Relaxed structures: In2O3

The amount of Ge in In2O3 was varied, by putting it in place of one In atom in cells of 20 and 10 atoms. In each cell the atoms and the lattice relaxed.

Ge substituting for In in In2O3 (R-3c), 12.5% Ge, relaxed in r2SCAN (VASP):
20
Lattice="-5.4817 0 0 2.7409 4.7473 0 2.7409 1.5824 -9.6634" pbc="T T T"
In 2.741 4.747 -9.327
O 0.793 1.853 -8.581
O -1.533 3.134 -8.581
O 0.74 4.508 -8.581
In -2.741 1.582 -7.644
In 0 3.165 -6.868
O -1.125 1.557 -6.085
O 1.956 2.994 -6.085
O -0.83 4.944 -6.085
In 2.741 4.747 -5.154
In -2.741 1.582 -4.471
O 0.801 1.4 -3.591
O -1.929 3.353 -3.591
O 1.128 4.741 -3.591
In 0 3.165 -2.766
In 2.741 4.747 -1.992
O -1.036 1.751 -1.132
O 1.742 2.975 -1.132
O -0.707 4.769 -1.132
Ge -2.741 1.582 -0.246

Ge substituting for In in In2O3 (R-3c), 12.5% Ge, relaxed in PBE (VASP):
20
Lattice="-5.5432 0 0 2.7716 4.8005 0 2.7716 1.6002 -9.7996" pbc="T T T"
In 2.772 4.801 -9.47
O 0.799 1.865 -8.691
O -1.556 3.176 -8.691
O 0.757 4.56 -8.691
In -2.772 1.6 -7.747
In 0 3.2 -6.97
O -1.138 1.578 -6.167
O 1.974 3.026 -6.167
O -0.836 4.997 -6.167
In 2.772 4.801 -5.231
In -2.772 1.6 -4.539
O 0.811 1.414 -3.644
O -1.952 3.391 -3.644
O 1.141 4.796 -3.644
In 0 3.2 -2.818
In 2.772 4.801 -2.029
O -1.039 1.767 -1.145
O 1.76 3.017 -1.145
O -0.722 4.816 -1.145
Ge -2.772 1.6 -0.25

Ge substituting for In in In2O3 (R-3c), 25% Ge, relaxed in r2SCAN (VASP):
10
Lattice="-5.4449 0 0 2.7224 4.7154 0 2.7224 -1.5718 -4.8022" pbc="T T T"
In 2.722 1.572 -4.478
O -1.513 -0.018 -3.698
O 0.741 1.319 -3.698
O 3.494 3.414 -3.698
In 0 3.144 -2.814
In 0 0 -1.939
O -3.409 0.028 -1.154
O -1.042 1.75 -1.154
O 1.728 2.938 -1.154
Ge -2.722 1.572 -0.222

Ge substituting for In in In2O3 (R-3c), 25% Ge, relaxed in PBE (VASP):
10
Lattice="-5.5049 0 0 2.7525 4.7674 0 2.7524 -1.5891 -4.8832" pbc="T T T"
In 2.752 1.589 -4.567
O -1.538 -0.011 -3.751
O 0.759 1.337 -3.751
O 3.531 3.441 -3.751
In 0 3.178 -2.865
In 0 0 -1.992
O -3.46 0.018 -1.169
O -1.038 1.762 -1.169
O 1.746 2.987 -1.169
Ge -2.752 1.589 -0.233
